Relaxed structures: In2Ga4PAs5

In In2Ga4PAs5, a fraction x of the As atoms was replaced by Sb. Every composition used one cell of 12 atoms with 5 of these sites, and the atoms and the lattice relaxed.

In2Ga4PAs5 (Pm), relaxed in LDA (CP2K):
{"group": "Pm", "cell": {"a": 7.022, "b": 4.051, "c": 9.906, "beta": 90.07}, "sites": [["As", "1a", 0.3331, 0, 0.0651], ["As", "1a", 0.6821, 0, 0.4213], ["As", "1b", 0.1521, 0.5, 0.4163], ["As", "1b", 0.5161, 0.5, 0.7481], ["As", "1b", 0.831, 0.5, 0.0853], ["Ga", "1a", 0.6772, 0, 0.669], ["Ga", "1a", 0.993, 0, 0.0004], ["Ga", "1b", 0.5047, 0.5, 0.9934], ["Ga", "1b", 0.8312, 0.5, 0.3323], ["In", "1a", 0.3372, 0, 0.3278], ["In", "1b", 0.1586, 0.5, 0.6774], ["P", "1a", 0.9838, 0, 0.7636]]}

In2Ga4PSbAs4 (Pm), relaxed in LDA (CP2K):
{"group": "Pm", "cell": {"a": 7.122, "b": 4.106, "c": 10.028, "beta": 90.19}, "sites": [["As", "1a", 0.3294, 0, 0.0725], ["As", "1a", 0.6864, 0, 0.4146], ["As", "1b", 0.1501, 0.5, 0.4164], ["As", "1b", 0.8327, 0.5, 0.0844], ["Ga", "1a", 0.6906, 0, 0.6595], ["Ga", "1a", 0.992, 0, 0.9996], ["Ga", "1b", 0.5027, 0.5, 0.0061], ["Ga", "1b", 0.8349, 0.5, 0.3279], ["In", "1a", 0.3362, 0, 0.3334], ["In", "1b", 0.1457, 0.5, 0.6744], ["P", "1a", 0.9846, 0, 0.7633], ["Sb", "1b", 0.5148, 0.5, 0.748]]}

In2Ga4PSb3As2 (Pm), relaxed in LDA (CP2K):
{"group": "Pm", "cell": {"a": 7.292, "b": 4.203, "c": 10.288, "beta": 90.09}, "sites": [["As", "1a", 0.3298, 0, 0.0658], ["As", "1a", 0.6839, 0, 0.422], ["Ga", "1a", 0.001, 0, 0.9942], ["Ga", "1a", 0.6889, 0, 0.6644], ["Ga", "1b", 0.4907, 0.5, 0.998], ["Ga", "1b", 0.8229, 0.5, 0.3379], ["In", "1a", 0.3513, 0, 0.3222], ["In", "1b", 0.1476, 0.5, 0.6831], ["P", "1a", 0.9852, 0, 0.7629], ["Sb", "1b", 0.1556, 0.5, 0.4171], ["Sb", "1b", 0.515, 0.5, 0.7471], ["Sb", "1b", 0.8282, 0.5, 0.0852]]}

In2Ga4PSb4As (Pm), relaxed in LDA (CP2K):
{"group": "Pm", "cell": {"a": 7.383, "b": 4.256, "c": 10.383, "beta": 90.11}, "sites": [["As", "1a", 0.6878, 0, 0.4213], ["Ga", "1a", 0.6899, 0, 0.6609], ["Ga", "1a", 0.9881, 0, 0.9902], ["Ga", "1b", 0.5035, 0.5, 0.9906], ["Ga", "1b", 0.8238, 0.5, 0.3368], ["In", "1a", 0.352, 0, 0.3363], ["In", "1b", 0.1456, 0.5, 0.6868], ["P", "1a", 0.9817, 0, 0.7617], ["Sb", "1a", 0.3295, 0, 0.0674], ["Sb", "1b", 0.1528, 0.5, 0.4223], ["Sb", "1b", 0.5164, 0.5, 0.7413], ["Sb", "1b", 0.8289, 0.5, 0.0844]]}

In2Ga4PSb5 (Pm), relaxed in LDA (CP2K):
{"group": "Pm", "cell": {"a": 7.465, "b": 4.308, "c": 10.521, "beta": 90.13}, "sites": [["Ga", "1a", 0.69, 0, 0.6736], ["Ga", "1a", 0.9913, 0, 0.9867], ["Ga", "1b", 0.5031, 0.5, 0.995], ["Ga", "1b", 0.834, 0.5, 0.3279], ["In", "1a", 0.337, 0, 0.3318], ["In", "1b", 0.1458, 0.5, 0.6856], ["P", "1a", 0.9854, 0, 0.7616], ["Sb", "1a", 0.3286, 0, 0.0671], ["Sb", "1a", 0.6849, 0, 0.4214], ["Sb", "1b", 0.152, 0.5, 0.4224], ["Sb", "1b", 0.5144, 0.5, 0.7481], ["Sb", "1b", 0.8334, 0.5, 0.0787]]}
